Trigonal Ni2AgGa2 from first principles

This crystal was derived from Pt2ZnGa2 (P-3m1) by replacing Zn by Ag, then replacing Pt by Ni.

Method
The geometry is from r2SCAN (our DFT code, 500 eV cutoff) under symmetry constraints. Values from the hybrid HSE06 (our DFT code), PBEsol (our DFT code) and the machine-learned potential PET-OMat-S follow a separate relaxation.

Computing times, on virtual CPUs of a shared AMD EPYC server
Method | k-points | One run
r2SCAN (our DFT code) | 10×10×7 | 27 s on 1 CPU
PBEsol (our DFT code) | 10×10×7 | 24 s on 1 CPU
LAK (VASP) | 10×10×7 | not given
r2SCAN-L (VASP) | 10×10×7 | not given
HSE06 (our DFT code) | 8×8×6 | 31 s on 4 CPUs
RPA@PBEsol (VASP) | n/a | not given
PET-OMat-S | n/a | under 1 s on 1 CPU
PBEsol+DMFT (w2dynamics) | 12×12×10 | not given
One run is the wall time to compute the 5-atom cell from scratch, at fixed geometry with those k-points, plus any analysis of its bands, orbitals and charges, which differs between methods. The RPA's time for a cell covers about twenty starts of its program, on the primitive cell and several k-meshes, which count as one run. DMFT's k-points and times are for primitive cells, which can have fewer atoms, and one run covers its bands and all the iterations of its loop.

The properties listed below are for a state with no moment on Ni. HSE06 tends to make a metal's bands too wide and its moments too large, so a GGA is often nearer to measurement. The density of states is a broadened average over interpolated bands, and can be 20% or more from the value at the Fermi level itself.

Structure
The crystal is trigonal (P-3m1). Its primitive cell in POSCAR format:
Ni2AgGa2
1.0
4.1773 0 0
-2.0887 3.6177 0
0 0 4.8001
Ag Ga Ni
1 2 2
Direct
0 0 0
0.3333 0.6667 0.6674
0.6667 0.3333 0.3326
0.3333 0.6667 0.1739
0.6667 0.3333 0.8261

Properties
Property | Method and value
Formation energy (eV/atom) | r2SCAN gives −0.115, HSE06 gives −0.141, PBEsol gives −0.157, PET-OMat-S gives −0.136
Volume per atom (Å³) | r2SCAN gives 14.51, HSE06 gives 14.69, PBEsol gives 14.33, PET-OMat-S gives 15.00
Bulk modulus (GPa) | HSE06 gives 121, PBEsol gives 136, PET-OMat-S gives 117
Density of states at E_F (states/eV per atom) | r2SCAN gives 0.44, HSE06 gives 0.31, PBEsol gives 0.46
Shear modulus (GPa) | PBEsol gives 31, PET-OMat-S gives 30
Debye temperature from elasticity (K) | PBEsol gives 265, PET-OMat-S gives 263
Highest phonon at Γ (cm⁻¹) | r2SCAN gives 266, PBEsol gives 268, PET-OMat-S gives 254

It has no band gap in r2SCAN, and the states at the Fermi level are mainly Ni d and Ga p. It has none in HSE06 either. Dynamical mean-field theory (PBEsol+DMFT in w2dynamics; U = 8.5 eV and J = 0.93 eV on Ni d) describes the paramagnet at 600 K. Such results depend on U and J. The paramagnet is a Fermi liquid. It has a mass enhancement of 1.2 and no large unscreened d moment.

Stability
At 0 K, r2SCAN finds no imaginary vibration at the zone centre. The RPA's numerical error is about 5 meV per atom in a crystal with a clear gap and 15 in one without, or at times three times that, so it doesn't resolve smaller differences. Its formation energies count from magnetic elements whose own energies can be 0.1 to 0.2 eV per atom off. In RPA@PBEsol (VASP), at the r2SCAN geometry and so with some strain energy, this crystal's formation energy from the elements is −0.129 eV/atom.